CsHgAlF6 (P312)

This crystal was modelled from KHgGaF6 (P312) by replacing K by Cs, then replacing Ga by Al.

How was it computed?
We optimised the atoms and lattice with plane-wave HSE06 in VASP, keeping the symmetry. We then ran SCAN (GPAW) on the result. For comparison we relaxed it with r2SCAN (VASP) and the machine-learned potential PET-MAD-S 1.6.

Computing times, on virtual CPUs of a shared AMD EPYC server
Method | k-points | One run
HSE06 (VASP) | 3×3×3 | not given
r2SCAN (VASP) | 5×5×4 | not given
SCAN (GPAW) | 5×5×4 | 4.1 min on 4 CPUs
OFR2 (VASP) | 5×5×4 | not given
SCAN0 (VASP) | 3×3×2 | not given
PET-MAD-S 1.6 | n/a | under 1 s on 1 CPU
One run is the wall time to compute the 9-atom cell from scratch, at fixed geometry with those k-points, plus any analysis of its bands, orbitals and charges, which differs between methods. Semilocal runs correct the energies, forces and stresses of HSE06 (VASP) for a coarse k-mesh, and a single run's time leaves them out.

Spin-orbit coupling is left out of the properties listed below, though the crystal holds Hg. The HSE06 k-mesh is coarse, which can put its gap about 0.05 eV off.

Where are the atoms?
Trigonal, P312 (No. 149), with a = 5.688 Å, c = 6.238 Å
F 6l (0.6494, 0.0630, 0.332)
Cs 1a (0, 0, 0)
Al 1f (2/3, 1/3, 1/2)
Hg 1d (1/3, 2/3, 1/2)

Cs has 6 F at 3.02 Å; Al has 6 F at 1.82 Å; Hg has 6 F at 2.31 Å.

What is known of its stability?
At 0 K, PET-MAD-S 1.6 finds no imaginary vibration in a supercell of 72 atoms.

What does the calculation predict?
Property | HSE06 | r2SCAN | PET-MAD-S 1.6 | SCAN
Band gap (eV) | 5.27 | 3.83 | n/a | 3.89
Formation energy (eV/atom) | −2.841 | −2.952 | −2.958 | n/a
Volume per atom (Å³) | 19.42 | 19.10 | 19.14 | n/a
Bulk modulus (GPa) | n/a | n/a | 34 | n/a
Harmonic-mean electron mass (m_e) | 0.815 | 0.864 | n/a | n/a

In HSE06 the gap is direct; the valence edge is mainly F p and Hg d; the conduction edge is mainly Hg s and F p.